Relaxed structures: Pb3ZrTi2O9

In Pb3ZrTi2O9, one O atom in 18 (site 3 of 6) was replaced by N, F or Cl. All runs used one cell of 30 atoms, in which the atoms and the lattice relaxed.

Pb3ZrTi2O9 (Cm), relaxed in LDA:
{"group": "Cm", "cell": {"a": 9.914, "b": 5.568, "c": 6.895, "beta": 91.56}, "sites": [["O", "2a", 0.1599, 0, 0.3627], ["O", "2a", 0.3351, 0.5, 0.6736], ["O", "2a", 0.4974, 0, 0.0076], ["O", "4b", 0.0849, 0.2499, 0.6751], ["O", "4b", 0.2501, 0.2626, 0.995], ["O", "4b", 0.4232, 0.2526, 0.3446], ["Pb", "2a", 0.1282, 0.5, 0.3777], ["Pb", "2a", 0.2884, 0, 0.686], ["Pb", "2a", 0.4554, 0.5, 0.0006], ["Ti", "2a", 0.1391, 0.5, 0.853], ["Ti", "2a", 0.4785, 0.5, 0.5148], ["Zr", "2a", 0.3112, 0, 0.1847]]}

N substituting for O (site 3 of 6) in Pb3ZrTi2O9 (Cm), 1 in 18, relaxed in LDA:
30
Lattice="0 -5.5151 0 -4.9901 2.7576 -0.0882 1.0354 0 -13.8331" pbc="T T T"
O -1.473 -4.073 -13.791
O -1.473 -1.442 -13.791
Ti -0.381 -2.758 -12.874
Pb -1.948 0 -11.716
O 0.126 -4.132 -11.619
O 0.126 -1.383 -11.619
O -2.333 -2.758 -11.479
Ti -3.97 -2.758 -10.629
Pb -0.653 -2.758 -9.622
N -0.882 0 -9.465
O -3.525 -1.434 -9.317
O -3.525 1.434 -9.317
Zr -2.533 0 -8.247
Pb -4.116 -2.758 -7.256
O 0.47 -2.758 -6.969
O -2.042 -4.081 -6.854
O -2.042 -1.434 -6.854
Ti -0.982 -2.758 -5.93
Pb -2.552 0 -4.832
O -0.496 -4.131 -4.646
O -2.967 -2.758 -4.618
O -0.496 -1.384 -4.646
Ti -4.503 -2.758 -3.711
Pb -1.103 -2.758 -2.668
O -1.412 0 -2.482
O -4.054 -1.42 -2.403
O -4.054 1.42 -2.403
Zr -3 0 -1.345
Pb -4.55 -2.758 -0.292
O -4.963 0 -0.164

F substituting for O (site 3 of 6) in Pb3ZrTi2O9 (Cm), 1 in 18, relaxed in LDA:
30
Lattice="0 -5.601 0 -4.9332 2.8005 -0.149 0.8628 0 -13.8201" pbc="T T T"
O -3.98 0 -13.938
O -1.566 -4.153 -13.835
O -1.566 -1.448 -13.835
Ti -0.569 -2.801 -12.835
Pb -2.154 0 -11.925
O -2.496 -2.801 -11.64
O -0.116 -4.209 -11.523
O -0.116 -1.392 -11.523
Ti -4.009 -2.801 -10.726
Pb -0.707 -2.801 -9.65
O -3.624 -1.45 -9.378
F -1.034 0 -9.352
O -3.624 1.45 -9.378
Zr -2.77 0 -8.205
Pb -4.09 -2.801 -7.128
O -4.492 0 -7.071
O -2.051 -4.154 -6.93
O -2.051 -1.447 -6.93
Ti -1.079 -2.801 -5.896
Pb -2.553 0 -4.846
O -0.514 -4.198 -4.661
O -2.944 -2.801 -4.737
O -0.514 -1.403 -4.661
Ti -4.504 -2.801 -3.772
Pb -1.096 -2.801 -2.685
O -4.003 -1.44 -2.46
O -1.379 0 -2.53
O -4.003 1.44 -2.46
Zr -2.977 0 -1.4
Pb -4.494 -2.801 -0.407

Cl substituting for O (site 3 of 6) in Pb3ZrTi2O9 (Cm), 1 in 18, spin-polarized, relaxed in LDA:
30
Lattice="0 -5.5714 0 -5.0358 2.7857 -0.0836 1.063 0 -14.0393" pbc="T T T"
Ti -0.267 -2.786 -13.103
Pb -1.888 0 -12.101
O -2.281 -2.786 -11.884
O 0.138 -4.197 -11.81
O 0.138 -1.374 -11.81
Ti -3.756 -2.786 -10.867
Pb -0.602 -2.786 -9.971
O -3.397 -1.413 -9.64
O -3.397 1.413 -9.64
Cl -0.796 0 -9.25
Zr -3.074 0 -8.19
O 0.207 -2.786 -7.141
O -2.269 -1.407 -6.872
O -2.269 1.407 -6.872
Pb -4.333 -2.786 -6.758
Ti -1.271 -2.786 -5.943
Pb -2.601 0 -4.825
O -0.473 -4.191 -4.744
O -2.974 -2.786 -4.662
O -0.473 -1.38 -4.744
Ti -4.595 -2.786 -3.674
Pb -1.036 -2.786 -2.735
O -1.354 0 -2.548
O -4.043 -1.413 -2.438
O -4.043 1.413 -2.438
Zr -2.955 0 -1.397
Pb -4.455 -2.786 -0.291
O -4.849 0 -0.093
O -2.394 -4.114 -0.047
O -2.394 -1.457 -0.047
